Computed properties of Ni3CuIn2 (P3m1)

Ni3CuIn2 was built from Au3AgIn2 (P3m1; itself made from Au by substitution) by replacing Ag by Cu, then replacing Au by Ni.

Method
PBEsol: plane-wave DFT (our DFT code), gave the structure
HSE06: hybrid DFT (our DFT code), at the PBEsol geometry
SevenNet-0: machine-learned potential, relaxed for itself

Computing times, on virtual CPUs of a shared AMD EPYC server
Method | k-points | One run
PBEsol (our DFT code) | 13×13×3 | 39 s on 1 CPU
HSE06 (our DFT code) | 11×11×3 | 1.7 min on 4 CPUs
HISS (our DFT code) | 11×11×3 | 87 s on 4 CPUs
SevenNet-0 | n/a | under 1 s on 1 CPU
One run is the wall time to compute the 6-atom cell from scratch, at fixed geometry with those k-points, plus any analysis of its bands, orbitals and charges, which differs between methods.

A machine-learned potential finds that this structure, once disturbed, distorts and gains at least 248 meV per atom. The properties listed below are for a state with no moment on Ni. HSE06 tends to make a metal's bands too wide and its moments too large, so a GGA is often nearer to measurement. The density of states is a broadened average over interpolated bands, and can be 20% or more from the value at the Fermi level itself.

Structure
{"space_group": "P3m1 (No. 156)", "abc_angstrom": [2.909, 2.909, 11.73], "angles": [90, 90, 120], "sites": [["Cu", "1b", 0.3333, 0.6667, 0.5942], ["In", "1c", 0.6667, 0.3333, 0.411], ["In", "1b", 0.3333, 0.6667, 0.9183], ["Ni", "1b", 0.3333, 0.6667, 0.2396], ["Ni", "1c", 0.6667, 0.3333, 0.0903], ["Ni", "1c", 0.6667, 0.3333, 0.7466]]}

Stability
At 0 K, SevenNet-0 finds it unstable, with imaginary vibration in a supercell of 24 atoms (down to 81i cm⁻¹). In PBEsol it is unstable against its elements.

Properties
Formation energy (eV/atom): PBEsol gives 0.241, SevenNet-0 gives 0.184
Volume per atom (Å³): PBEsol gives 14.33, SevenNet-0 gives 14.82
Bulk modulus (GPa): SevenNet-0 gives 124
Density of states at E_F (states/eV per atom): PBEsol gives 0.94, HSE06 gives 0.51

It has no band gap in PBEsol, and the states at the Fermi level are mainly Ni d. It has none in HSE06 or HISS either. r2SCAN in the program GPAW has no result, as its cell changes shape by over a third as it relaxes. r2SCAN in the program VASP has no result, as its cell changes shape by over a third as it relaxes.